Li2BeSi (F-43m)

The starting structure is a calculated one from the Open Quantum Materials Database.

How was it computed?
Structure relaxed by r2SCAN in the program VASP. Also run on that structure: G0W0@HSE06 (VASP).

Computing times, on virtual CPUs of a shared Intel Xeon server
Method | k-points | One run
r2SCAN (VASP) | 9×9×9 | not given
SCAN (GPAW) | 9×9×9 | not given
PBE0 (Quantum ESPRESSO) | 5×5×5 | 3.2 min on 1 CPU
HSE06 (Quantum ESPRESSO) | 5×5×5 | 3.4 min on 1 CPU
G0W0@HSE06 (VASP) | 4×4×4 | not given
evGW@r2SCAN (VASP) | 4×4×4 | not given
RPA@r2SCAN (VASP) | n/a | not given
One run is the wall time to compute the 4-atom cell from scratch, at fixed geometry with those k-points, plus any analysis of its bands, orbitals and charges, which differs between methods. The RPA's time for a cell covers about twenty starts of its program, on the primitive cell and several k-meshes, which count as one run.

The G0W0@HSE06 gap is rough, as its basis and k-mesh aren't fully converged. A mobility here is the drift mobility that phonons alone allow, with no impurities, defects or alloy disorder; a Hall mobility can be 0.6 to 2 times that. It is from the Boltzmann equation at the r2SCAN geometry, with bands fitted to a separate HSE06 run and spin–orbit coupling added. The phonons and couplings are PBEsol's, as the program for them takes no meta-GGA. The phonons are adjusted to match the speeds of sound and zone-centre vibrations of r2SCAN (VASP), and PBEsol's permittivity is lowered by a rule tuned to measured ones. In tests with r2SCAN the mobility was 0.7 to 1.2 times the highest measured one for the purest crystals (Si, Ge, GaAs and InP). Across 33 crystals this ratio was typically 1.3, as it was with PBEsol, and between 0.8 and 5 in four cases out of five. A change of under about 10% can be numerical.

Where are the atoms?
Cubic, F-43m (No. 216), with a = 5.720 Å
Li 4a (0, 0, 0), 4c (1/4, 1/4, 1/4)
Be 4b (0, 0, 1/2)
Si 4d (1/4, 1/4, 3/4)

What does the calculation predict?
Method | Band gap (eV) | Formation energy (eV/atom) | Volume per atom (Å³) | Electron mobility at 300 K (mean over directions), in cm²/(V s)
r2SCAN | 0.58 | −0.193 | 11.70 | 290
G0W0@HSE06 | 0.86 | n/a | n/a | n/a

In r2SCAN the gap is indirect; the valence edge is mainly Si p; the conduction edge is mainly Si s, Li s and Be p. evGW@r2SCAN tends to overestimate gaps. The self-consistent evGW@r2SCAN in the program VASP gives a band gap of 0.81 eV. PBE0 typically makes a semiconductor's gap 0.5 eV too wide. The hybrid PBE0 in the program Quantum ESPRESSO disagrees on the band gap, giving 1.37 eV. Local-orbital PBEsol in the program GPAW disagrees on the band gap, giving 0.25 eV.

What is known of its stability?
At 0 K, r2SCAN finds no imaginary vibration at the zone centre. The RPA's numerical error is about 5 meV per atom in a crystal with a clear gap and 15 in one without, or at times three times that, so it doesn't resolve smaller differences. In RPA@r2SCAN (VASP), at the r2SCAN geometry, this crystal's formation energy from the elements is −0.183 eV/atom.